Crystal record: Pb2Cd4Se3Te3 (Cm)

The starting structure is that of Cd2SeTe (R3m), with 1/3 of the Cd replaced by Pb in one ordered arrangement.

Method
PBEsol: plane-wave DFT (VASP), gave the structure
G0W0@r2SCAN: many-body GW (VASP), at the PBEsol geometry
r2SCAN: meta-GGA DFT (GPAW), at the PBEsol geometry

Computing times, on virtual CPUs of a shared Intel Xeon server
Method | k-points | One run
PBEsol (VASP) | 4×4×3 | not given
r2SCAN (GPAW) | 4×4×3 | 10 min on 8 CPUs
r2SCAN-L (VASP) | 4×4×3 | not given
B3PW91 (VASP) | 3×3×2 | not given
HSE06 (VASP) | 2×2×2 | not given
G0W0@r2SCAN (VASP) | 2×2×2 | not given
evGW@r2SCAN (VASP) | 2×2×2 | not given
One run is the wall time to compute the 12-atom cell from scratch, at fixed geometry with those k-points, plus any analysis of its bands, orbitals and charges, which differs between methods. Semilocal runs correct the energies, forces and stresses of HSE06 (VASP) for a coarse k-mesh, and a single run's time leaves them out.

A machine-learned potential finds that this structure, once disturbed, distorts and gains at least 35 meV per atom. The G0W0@r2SCAN k-mesh misses a band edge, which was reached by a step of 0.19 eV along the PBEsol bands. Spin-orbit coupling is left out of the properties listed below, though the crystal holds Pb and Te.

Structure
The crystal is monoclinic (Cm). Its primitive cell in extended XYZ format, in Å:
12
Lattice="3.6789 -6.6447 -0.3245 3.6789 6.6447 -0.3245 -3.0999 0 8.1225" pbc="T T T"
Se 2.507 4.354 4.559
Se 2.507 -4.354 4.559
Se 2.565 0 4.997
Cd 3.611 -2.148 3.564
Cd 3.611 2.148 3.564
Cd 1.634 0 7.674
Cd 0.004 0 4.278
Te 3.277 -2.1 0.757
Te 3.277 2.1 0.757
Te -0.16 0 1.483
Pb 1.114 4.492 7.288
Pb 1.114 -4.492 7.288

Properties
Property | Method and value
Band gap (eV) | PBEsol gives 0.74, G0W0@r2SCAN gives 1.56, r2SCAN gives 1.12
Formation energy (eV/atom) | PBEsol gives −0.333
Volume per atom (Å³) | PBEsol gives 31.98
Harmonic-mean electron mass (m_e) | PBEsol gives 0.297, r2SCAN gives 0.366

In PBEsol the gap is indirect; the valence edge is mainly Te p and Se p. evGW@r2SCAN tends to overestimate gaps. The self-consistent evGW@r2SCAN in the program VASP gives a band gap of 1.67 eV. The machine-learned potential SevenNet-l3i5 has no result, as it relaxes the crystal to another structure.